Relaxed structures: In4N3P

In In4N3P, a fraction x of the N atoms was replaced by As. Every composition used one cell of 8 atoms with 3 of these sites, and the atoms and the lattice relaxed.

In4N3P (Cm), relaxed in N12 (VASP):
{"group": "Cm", "cell": {"a": 13.555, "b": 3.672, "c": 6.365, "beta": 117.6}, "sites": [["In", "2a", 0.0034, 0.5, 0.1632], ["In", "2a", 0.2492, 0, 0.5592], ["In", "2a", 0.2696, 0.5, 0.1276], ["In", "2a", 0.4828, 0.5, 0.6553], ["N", "2a", 0.1899, 0.5, 0.3532], ["N", "2a", 0.4303, 0, 0.7632], ["N", "2a", 0.4492, 0.5, 0.2802], ["P", "2a", 0.1857, 0, 0.8581]]}

In4N3P (Cm), relaxed in HSE06 (our DFT code):
{"group": "Cm", "cell": {"a": 13.58, "b": 3.687, "c": 6.379, "beta": 117.5}, "sites": [["In", "2a", 0.0034, 0.5, 0.1635], ["In", "2a", 0.2487, 0, 0.557], ["In", "2a", 0.2703, 0.5, 0.1279], ["In", "2a", 0.4823, 0.5, 0.6562], ["N", "2a", 0.1899, 0.5, 0.3524], ["N", "2a", 0.4299, 0, 0.7633], ["N", "2a", 0.4497, 0.5, 0.2813], ["P", "2a", 0.1858, 0, 0.8584]]}

In4N3P (Cm), relaxed in LDA (CP2K):
{"group": "Cm", "cell": {"a": 13.531, "b": 3.659, "c": 6.332, "beta": 117.44}, "sites": [["In", "2a", 0.0039, 0.5, 0.1631], ["In", "2a", 0.2485, 0, 0.5576], ["In", "2a", 0.271, 0.5, 0.1284], ["In", "2a", 0.4824, 0.5, 0.6563], ["N", "2a", 0.1893, 0.5, 0.3516], ["N", "2a", 0.4294, 0, 0.7634], ["N", "2a", 0.4502, 0.5, 0.2812], ["P", "2a", 0.1853, 0, 0.8584]]}

In4AsN2P (Cm), relaxed in r2SCAN (our DFT code):
{"group": "Cm", "cell": {"a": 14.227, "b": 3.897, "c": 6.721, "beta": 117.1}, "sites": [["As", "2a", 0.4485, 0.5, 0.6264], ["In", "2a", 0.023, 0.5, 0.8971], ["In", "2a", 0.2483, 0.5, 0.3914], ["In", "2a", 0.2531, 0, 0.9362], ["In", "2a", 0.4795, 0.5, 0.2755], ["N", "2a", 0.2003, 0.5, 0.0337], ["N", "2a", 0.4299, 0, 0.094], ["P", "2a", 0.1772, 0, 0.5057]]}

In4AsN2P (Cm), relaxed in PBEsol (our DFT code):
{"group": "Cm", "cell": {"a": 14.163, "b": 3.874, "c": 6.705, "beta": 116.94}, "sites": [["As", "2a", 0.449, 0.5, 0.626], ["In", "2a", 0.0238, 0.5, 0.8987], ["In", "2a", 0.2485, 0.5, 0.392], ["In", "2a", 0.2528, 0, 0.9359], ["In", "2a", 0.4792, 0.5, 0.2738], ["N", "2a", 0.2006, 0.5, 0.0345], ["N", "2a", 0.4295, 0, 0.0927], ["P", "2a", 0.1766, 0, 0.5063]]}

In4AsN2P (Cm), relaxed in N12 (VASP):
{"group": "Cm", "cell": {"a": 14.169, "b": 3.864, "c": 6.694, "beta": 117.17}, "sites": [["As", "2a", 0.4477, 0.5, 0.6232], ["In", "2a", 0.0225, 0.5, 0.8952], ["In", "2a", 0.2477, 0.5, 0.3924], ["In", "2a", 0.2532, 0, 0.9359], ["In", "2a", 0.481, 0.5, 0.2771], ["N", "2a", 0.1999, 0.5, 0.0348], ["N", "2a", 0.4304, 0, 0.0935], ["P", "2a", 0.1776, 0, 0.508]]}

In4AsN2P (Cm), relaxed in HSE06 (our DFT code):
{"group": "Cm", "cell": {"a": 14.196, "b": 3.886, "c": 6.72, "beta": 117.1}, "sites": [["As", "2a", 0.4484, 0.5, 0.6248], ["In", "2a", 0.0227, 0.5, 0.896], ["In", "2a", 0.2479, 0.5, 0.3912], ["In", "2a", 0.2532, 0, 0.9373], ["In", "2a", 0.48, 0.5, 0.2752], ["N", "2a", 0.2001, 0.5, 0.0346], ["N", "2a", 0.4301, 0, 0.0936], ["P", "2a", 0.1775, 0, 0.5073]]}

In4AsN2P (Cm), relaxed in LDA (CP2K):
{"group": "Cm", "cell": {"a": 14.099, "b": 3.85, "c": 6.667, "beta": 116.96}, "sites": [["As", "2a", 0.4487, 0.5, 0.625], ["In", "2a", 0.0235, 0.5, 0.8975], ["In", "2a", 0.2485, 0.5, 0.3928], ["In", "2a", 0.2529, 0, 0.9363], ["In", "2a", 0.4798, 0.5, 0.2745], ["N", "2a", 0.2003, 0.5, 0.0345], ["N", "2a", 0.4296, 0, 0.0923], ["P", "2a", 0.1768, 0, 0.5071]]}

In4As2NP (Cm), relaxed in r2SCAN (our DFT code):
{"group": "Cm", "cell": {"a": 15.069, "b": 4.087, "c": 7.069, "beta": 117.56}, "sites": [["As", "2a", 0.0565, 0.5, 0.8838], ["As", "2a", 0.3226, 0, 0.9879], ["In", "2a", 0.0186, 0.5, 0.2201], ["In", "2a", 0.2303, 0, 0.5659], ["In", "2a", 0.2486, 0.5, 0.0822], ["In", "2a", 0.4974, 0.5, 0.6256], ["N", "2a", 0.0635, 0, 0.4015], ["P", "2a", 0.3026, 0.5, 0.4732]]}

In4As2NP (Cm), relaxed in N12 (VASP):
{"group": "Cm", "cell": {"a": 14.953, "b": 4.061, "c": 7.038, "beta": 117.54}, "sites": [["As", "2a", 0.1781, 0.5, 0.0138], ["As", "2a", 0.4438, 0, 0.1156], ["In", "2a", 0.0028, 0, 0.3732], ["In", "2a", 0.2514, 0, 0.9173], ["In", "2a", 0.2688, 0.5, 0.4348], ["In", "2a", 0.4818, 0, 0.7804], ["N", "2a", 0.4362, 0.5, 0.5973], ["P", "2a", 0.197, 0, 0.5276]]}

In4As2NP (Cm), relaxed in HSE06 (our DFT code):
{"group": "Cm", "cell": {"a": 15.027, "b": 4.089, "c": 7.059, "beta": 117.5}, "sites": [["As", "2a", 0.1779, 0.5, 0.0126], ["As", "2a", 0.4437, 0, 0.1164], ["In", "2a", 0.0021, 0, 0.3738], ["In", "2a", 0.2512, 0, 0.9173], ["In", "2a", 0.2698, 0.5, 0.4352], ["In", "2a", 0.4817, 0, 0.7798], ["N", "2a", 0.4365, 0.5, 0.5985], ["P", "2a", 0.1971, 0, 0.5264]]}

In4As2NP (Cm), relaxed in LDA (CP2K):
{"group": "Cm", "cell": {"a": 14.916, "b": 4.036, "c": 7.001, "beta": 117.41}, "sites": [["As", "2a", 0.0556, 0.5, 0.8848], ["As", "2a", 0.3232, 0, 0.9866], ["In", "2a", 0.0191, 0.5, 0.223], ["In", "2a", 0.2306, 0, 0.5657], ["In", "2a", 0.2477, 0.5, 0.0801], ["In", "2a", 0.497, 0.5, 0.6259], ["N", "2a", 0.0637, 0, 0.4022], ["P", "2a", 0.3031, 0.5, 0.4717]]}

In4As3P (Cm), relaxed in N12 (VASP):
{"group": "Cm", "cell": {"a": 15.772, "b": 4.247, "c": 7.356, "beta": 117.8}, "sites": [["As", "2a", 0.1887, 0.5, 0.3558], ["As", "2a", 0.4368, 0.5, 0.271], ["As", "2a", 0.4399, 0, 0.7725], ["In", "2a", 0.0009, 0.5, 0.1685], ["In", "2a", 0.0057, 0, 0.6716], ["In", "2a", 0.2479, 0.5, 0.0752], ["In", "2a", 0.2509, 0, 0.5902], ["P", "2a", 0.1891, 0, 0.8552]]}

In4As3P (Cm), relaxed in HSE06 (our DFT code):
{"group": "Cm", "cell": {"a": 15.866, "b": 4.275, "c": 7.404, "beta": 117.81}, "sites": [["As", "2a", 0.1889, 0.5, 0.3561], ["As", "2a", 0.4369, 0.5, 0.2708], ["As", "2a", 0.4399, 0, 0.7726], ["In", "2a", 0.0011, 0.5, 0.1687], ["In", "2a", 0.0051, 0, 0.6709], ["In", "2a", 0.2481, 0.5, 0.0759], ["In", "2a", 0.251, 0, 0.5898], ["P", "2a", 0.189, 0, 0.8551]]}
